Relaxed structures: VRu

Biaxial strain was applied to VRu in the (111) plane. Positive strain is tensile. The atoms and the rest of the lattice relaxed, so that the only stress is the imposed one.

VRu (Pm-3m), -1% biaxial strain in the (111) plane, relaxed in r2SCAN (our DFT code):
{"group": "R-3m", "cell": {"a": 4.181, "c": 5.226}, "sites": [["Ru", "3b", 0, 0, 0.5], ["V", "3a", 0, 0, 0]]}

VRu (Pm-3m), -1% biaxial strain in the (111) plane, relaxed in PBEsol (our DFT code):
{"group": "R-3m", "cell": {"a": 4.159, "c": 5.197}, "sites": [["Ru", "3b", 0, 0, 0.5], ["V", "3a", 0, 0, 0]]}

VRu (Pm-3m), -1% biaxial strain in the (111) plane, relaxed in rSCAN (VASP):
{"group": "R-3m", "cell": {"a": 4.181, "c": 5.226}, "sites": [["Ru", "3b", 0, 0, 0.5], ["V", "3a", 0, 0, 0]]}

VRu (Pm-3m), -1% biaxial strain in the (111) plane, relaxed in SCAN+rVV10 (VASP):
{"group": "R-3m", "cell": {"a": 4.159, "c": 5.208}, "sites": [["Ru", "3b", 0, 0, 0.5], ["V", "3a", 0, 0, 0]]}

VRu (Pm-3m), -1% biaxial strain in the (111) plane, relaxed in HSE06 (our DFT code):
{"group": "R-3m", "cell": {"a": 4.157, "c": 5.213}, "sites": [["Ru", "3b", 0, 0, 0.5], ["V", "3a", 0, 0, 0]]}

VRu (Pm-3m), -1% biaxial strain in the (111) plane, relaxed in HISS (our DFT code):
{"group": "R-3m", "cell": {"a": 4.146, "c": 5.264}, "sites": [["Ru", "3b", 0, 0, 0.5], ["V", "3a", 0, 0, 0]]}

VRu (Pm-3m), -2% biaxial strain in the (111) plane, relaxed in r2SCAN (our DFT code):
{"group": "R-3m", "cell": {"a": 4.139, "c": 5.282}, "sites": [["Ru", "3b", 0, 0, 0.5], ["V", "3a", 0, 0, 0]]}

VRu (Pm-3m), -2% biaxial strain in the (111) plane, relaxed in PBEsol (our DFT code):
{"group": "R-3m", "cell": {"a": 4.117, "c": 5.251}, "sites": [["Ru", "3b", 0, 0, 0.5], ["V", "3a", 0, 0, 0]]}

VRu (Pm-3m), -2% biaxial strain in the (111) plane, relaxed in rSCAN (VASP):
{"group": "R-3m", "cell": {"a": 4.139, "c": 5.285}, "sites": [["Ru", "3b", 0, 0, 0.5], ["V", "3a", 0, 0, 0]]}

VRu (Pm-3m), -2% biaxial strain in the (111) plane, relaxed in SCAN+rVV10 (VASP):
{"group": "R-3m", "cell": {"a": 4.117, "c": 5.26}, "sites": [["Ru", "3b", 0, 0, 0.5], ["V", "3a", 0, 0, 0]]}

VRu (Pm-3m), -2% biaxial strain in the (111) plane, relaxed in HSE06 (our DFT code):
{"group": "R-3m", "cell": {"a": 4.115, "c": 5.276}, "sites": [["Ru", "3b", 0, 0, 0.5], ["V", "3a", 0, 0, 0]]}

VRu (Pm-3m), -2% biaxial strain in the (111) plane, relaxed in HISS (our DFT code):
{"group": "R-3m", "cell": {"a": 4.104, "c": 5.325}, "sites": [["Ru", "3b", 0, 0, 0.5], ["V", "3a", 0, 0, 0]]}

VRu (Pm-3m), -3% biaxial strain in the (111) plane, relaxed in r2SCAN (our DFT code):
{"group": "R-3m", "cell": {"a": 4.096, "c": 5.342}, "sites": [["Ru", "3b", 0, 0, 0.5], ["V", "3a", 0, 0, 0]]}

VRu (Pm-3m), -3% biaxial strain in the (111) plane, relaxed in PBEsol (our DFT code):
{"group": "R-3m", "cell": {"a": 4.075, "c": 5.308}, "sites": [["Ru", "3b", 0, 0, 0.5], ["V", "3a", 0, 0, 0]]}

VRu (Pm-3m), -3% biaxial strain in the (111) plane, relaxed in LDA (VASP):
{"group": "R-3m", "cell": {"a": 4.05, "c": 5.282}, "sites": [["Ru", "3b", 0, 0, 0.5], ["V", "3a", 0, 0, 0]]}

VRu (Pm-3m), -3% biaxial strain in the (111) plane, relaxed in rSCAN (VASP):
{"group": "R-3m", "cell": {"a": 4.096, "c": 5.347}, "sites": [["Ru", "3b", 0, 0, 0.5], ["V", "3a", 0, 0, 0]]}

VRu (Pm-3m), -3% biaxial strain in the (111) plane, relaxed in SCAN+rVV10 (VASP):
{"group": "R-3m", "cell": {"a": 4.075, "c": 5.307}, "sites": [["Ru", "3b", 0, 0, 0.5], ["V", "3a", 0, 0, 0]]}

VRu (Pm-3m), -3% biaxial strain in the (111) plane, relaxed in HSE06 (our DFT code):
{"group": "R-3m", "cell": {"a": 4.073, "c": 5.341}, "sites": [["Ru", "3b", 0, 0, 0.5], ["V", "3a", 0, 0, 0]]}

VRu (Pm-3m), -3% biaxial strain in the (111) plane, relaxed in HISS (our DFT code):
{"group": "R-3m", "cell": {"a": 4.062, "c": 5.388}, "sites": [["Ru", "3b", 0, 0, 0.5], ["V", "3a", 0, 0, 0]]}

VRu (Pm-3m), -3% biaxial strain in the (111) plane, other dimensions held, relaxed in r2SCAN (our DFT code):
{"group": "R-3m", "cell": {"a": 4.096, "c": 5.172}, "sites": [["Ru", "3b", 0, 0, 0.5], ["V", "3a", 0, 0, 0]]}

VRu (Pm-3m), -3% biaxial strain in the (111) plane, other dimensions held, relaxed in PBEsol (our DFT code):
{"group": "R-3m", "cell": {"a": 4.075, "c": 5.145}, "sites": [["Ru", "3b", 0, 0, 0.5], ["V", "3a", 0, 0, 0]]}

VRu (Pm-3m), -3% biaxial strain in the (111) plane, other dimensions held, relaxed in rSCAN (VASP):
{"group": "R-3m", "cell": {"a": 4.096, "c": 5.172}, "sites": [["Ru", "3b", 0, 0, 0.5], ["V", "3a", 0, 0, 0]]}

VRu (Pm-3m), -3% biaxial strain in the (111) plane, other dimensions held, relaxed in SCAN+rVV10 (VASP):
{"group": "R-3m", "cell": {"a": 4.075, "c": 5.145}, "sites": [["Ru", "3b", 0, 0, 0.5], ["V", "3a", 0, 0, 0]]}

VRu (Pm-3m), -3% biaxial strain in the (111) plane, other dimensions held, relaxed in HSE06 (our DFT code):
{"group": "R-3m", "cell": {"a": 4.073, "c": 5.143}, "sites": [["Ru", "3b", 0, 0, 0.5], ["V", "3a", 0, 0, 0]]}

VRu (Pm-3m), -3% biaxial strain in the (111) plane, other dimensions held, relaxed in HISS (our DFT code):
{"group": "R-3m", "cell": {"a": 4.062, "c": 5.129}, "sites": [["Ru", "3b", 0, 0, 0.5], ["V", "3a", 0, 0, 0]]}
